Relaxed structures: ZnO

In ZnO, a fraction x of the Zn atoms was replaced by Mg. Every composition used one cell of 8 atoms with 4 of these sites, and the atoms and the lattice relaxed.

MgZn3O4 (P-43m), relaxed in PBE (VASP):
{"group": "P-43m", "cell": {"a": 4.62}, "sites": [["Mg", "1a", 0, 0, 0], ["O", "4e", 0.2478, 0.2478, 0.2478], ["Zn", "3c", 0, 0.5, 0.5]]}

Mg3ZnO4 (P-43m), relaxed in PBE (VASP):
{"group": "P-43m", "cell": {"a": 4.609}, "sites": [["Mg", "3d", 0, 0, 0.5], ["O", "4e", 0.2471, 0.2471, 0.7529], ["Zn", "1b", 0.5, 0.5, 0.5]]}
